Tetragonal Ni2CuIn4 from first principles

This crystal was derived from Ni2CuZn4 (I4/mmm) by replacing Zn by In.

How was it computed?
Our DFT code relaxed the cell in r2SCAN, with our DFT code's soft PAW datasets, plane waves to 500 eV, Gaussian smearing of 0.1 eV. A copy was also relaxed with the hybrid HSE06 (our DFT code).

Computing times, on virtual CPUs of a shared AMD EPYC server
Method | k-points | One run
r2SCAN (our DFT code) | 9×9×9 | 66 s on 1 CPU
TM (VASP) | 9×9×9 | not given
r2SCAN+rVV10 (our DFT code) | 9×9×9 | 45 s on 1 CPU
HSE06 (our DFT code) | 7×7×7 | 50 s on 6 CPUs
One run is the wall time to compute the 7-atom cell from scratch, at fixed geometry with those k-points, plus any analysis of its bands, orbitals and charges, which differs between methods.

The properties listed below are for a state with no moment on Ni. The resistivity is only the part that phonons cause in a perfect, ordered crystal, by the Boltzmann equation with harmonic phonons and no thermal expansion. In tests, half of 74 compounds measured 1.1 to 2 times r2SCAN's value, or 1.2 to 2.1 times PBEsol's, in part from their defects. A quarter measured more, carbides often several times as much, and a few about a third less than was computed. The mean over directions is the inverse of the mean conductivity, and is near a polycrystal's value. HSE06 tends to make a metal's bands too wide and its moments too large, so a GGA is often nearer to measurement.

Where are the atoms?
The crystal is tetragonal (I4/mmm). Its primitive cell in JSON:
{"lattice_angstrom": [[-3.1332, 3.1332, 3.1048], [3.1332, -3.1332, 3.1048], [3.1332, 3.1332, -3.1048]], "species": ["Ni", "Ni", "Cu", "In", "In", "In", "In"], "fractional": [[0.5, 0.0, 0.5], [0.0, 0.5, 0.5], [0.0, 0.0, 0.0], [0.5, 0.5, 0.5], [0.5, 0.0, 0.0], [0.0, 0.0, 0.5], [0.0, 0.5, 0.0]]}

What does the calculation predict?
Method | Formation energy (eV/atom) | Volume per atom (Å³) | Resistivity from phonons at 300 K (mean over directions), in μΩ cm | Bulk modulus (GPa)
r2SCAN | −0.065 | 17.42 | 11.3 | n/a
HSE06 | −0.125 | 17.50 | n/a | 100

It has no band gap in r2SCAN, and the states at the Fermi level are mainly In p and Ni d. It has none in HSE06 either.

What is known of its stability?
At 0 K, r2SCAN finds no imaginary vibration in a supercell of 189 atoms, though the machine-learned potential SevenNet-l3i5 finds it unstable, with imaginary vibration at the zone centre (down to 47i cm⁻¹).